Hexagonal Hf4ZnSnN2 from first principles

The starting structure is a calculated one from the Open Quantum Materials Database.

Structure relaxed by PBEsol in a DFT program. Relaxed separately: the machine-learned potential SevenNet-l3i5.

Computing times, on virtual CPUs of a shared AMD EPYC server
Method | k-points | One run
PBEsol | 14×14×3 | 65 s on 1 CPU
r2SCAN | 14×14×3 | 91 s on 1 CPU
HSE06 | 11×11×3 | 63 s on 8 CPUs
HSEsol | 11×11×3 | 65 s on 8 CPUs
SevenNet-l3i5 | n/a | under 1 s on 1 CPU
One run is the wall time to compute the 8-atom cell from scratch, at fixed geometry with those k-points, plus any analysis of its bands, orbitals and charges, which differs between methods.

The resistivity is only the part that phonons cause in a perfect, ordered crystal, by the Boltzmann equation with harmonic phonons and no thermal expansion. In tests, half of 74 compounds measured 1.1 to 2 times r2SCAN's value, or 1.2 to 2.1 times PBEsol's, in part from their defects. A quarter measured more, carbides often several times as much, and a few about a third less than was computed. Spin-orbit coupling is left out, and can matter with Hf: in tests with Ta, W, Re, Ir and Pt, leaving it out put the resistivity 4 to 36% low. The mean over directions is the inverse of the mean conductivity, and is near a polycrystal's value.

Formation energy (eV/atom): PBEsol gives −1.095, SevenNet-l3i5 gives −1.076
Volume per atom (Å³): PBEsol gives 15.76, SevenNet-l3i5 gives 16.04
Resistivity from phonons at 300 K (mean over directions), in μΩ cm: PBEsol gives 28.6
Bulk modulus (GPa): PBEsol gives 158, SevenNet-l3i5 gives 149

It has no band gap in PBEsol, and the states at the Fermi level are mainly Hf d. It has none in HSE06 or HSEsol either.

At 0 K, PBEsol finds no imaginary vibration in a supercell of 400 atoms.

The crystal is hexagonal (P-6m2). Its primitive cell in JSON:
{"lattice_angstrom": [[3.2227, 0.0, 0.0], [-1.6114, 2.791, 0.0], [0.0, 0.0, 14.0173]], "species": ["N", "N", "Zn", "Sn", "Hf", "Hf", "Hf", "Hf"], "fractional": [[0.6667, 0.3333, 0.2413], [0.6667, 0.3333, 0.7587], [0.0, 0.0, 0.0], [0.3333, 0.6667, 0.5], [0.0, 0.0, 0.3312], [0.0, 0.0, 0.6688], [0.3333, 0.6667, 0.1557], [0.3333, 0.6667, 0.8443]]}